Tetragonal V2RhSi2 from first principles

V2RhSi2 was modelled from Ti2RhSi2 (P4/mbm) by replacing Ti by V.

Method
r2SCAN: meta-GGA DFT (our DFT code), gave the structure
PBEsol: plane-wave DFT (our DFT code), relaxed for itself

Computing times, on virtual CPUs of a shared AMD EPYC server
Method | k-points | One run
r2SCAN (our DFT code) | 5×5×8 | 40 s on 1 CPU
PBEsol (our DFT code) | 5×5×8 | 24 s on 1 CPU
OFR2 (VASP) | 5×5×8 | not given
r2SCAN+D3(BJ)-ATM (our DFT code) | 5×5×8 | 32 s on 1 CPU
HSE06 (our DFT code) | 5×5×8 | 54 s on 4 CPUs
HISS (our DFT code) | 5×5×8 | 51 s on 4 CPUs
PBEsol+DMFT (w2dynamics) | 10×6×6 | not given
One run is the wall time to compute the 10-atom cell from scratch, at fixed geometry with those k-points, plus any analysis of its bands, orbitals and charges, which differs between methods. DMFT's k-points and times are for primitive cells, which can have fewer atoms, and one run covers its bands and all the iterations of its loop.

The resistivity is only the part that phonons cause in a perfect, ordered crystal, by the Boltzmann equation with harmonic phonons and no thermal expansion. In tests, half of 74 compounds measured 1.1 to 2 times r2SCAN's value, or 1.2 to 2.1 times PBEsol's, in part from their defects. A quarter measured more, carbides often several times as much, and a few about a third less than was computed. The mean over directions is the inverse of the mean conductivity, and is near a polycrystal's value.

Properties
Formation energy (eV/atom): r2SCAN gives −0.579, PBEsol gives −0.606
Volume per atom (Å³): r2SCAN gives 13.12, PBEsol gives 12.99
Resistivity from phonons at 300 K (mean over directions), in μΩ cm: r2SCAN gives 72.0, PBEsol gives 67.6
Bulk modulus (GPa): PBEsol gives 208

It has no band gap in r2SCAN, and the states at the Fermi level are mainly V d. It has none in HSE06 or HISS either. Dynamical mean-field theory (PBEsol+DMFT in w2dynamics; U = 4.5 eV and J = 0.67 eV on Rh d; U = 4.9 eV and J = 0.64 eV on V d) describes the paramagnet at 600 K. Such results depend on U and J. The paramagnet is a Fermi liquid. It has a mass enhancement of 1.4 and no large unscreened d moment.

Stability
At 0 K, r2SCAN finds no imaginary vibration in a supercell of 120 atoms.

Structure
data_V2RhSi2
_symmetry_space_group_name_H-M 'P4/mbm'
_symmetry_Int_Tables_number 127
_cell_length_a 6.131
_cell_length_b 6.131
_cell_length_c 3.492
_cell_angle_alpha 90
_cell_angle_beta 90
_cell_angle_gamma 90
loop_
_atom_site_label
_atom_site_fract_x
_atom_site_fract_y
_atom_site_fract_z
Si1 0.1343 0.3657 0.5
V1 0.3338 0.1662 0
Rh1 0 0 0.5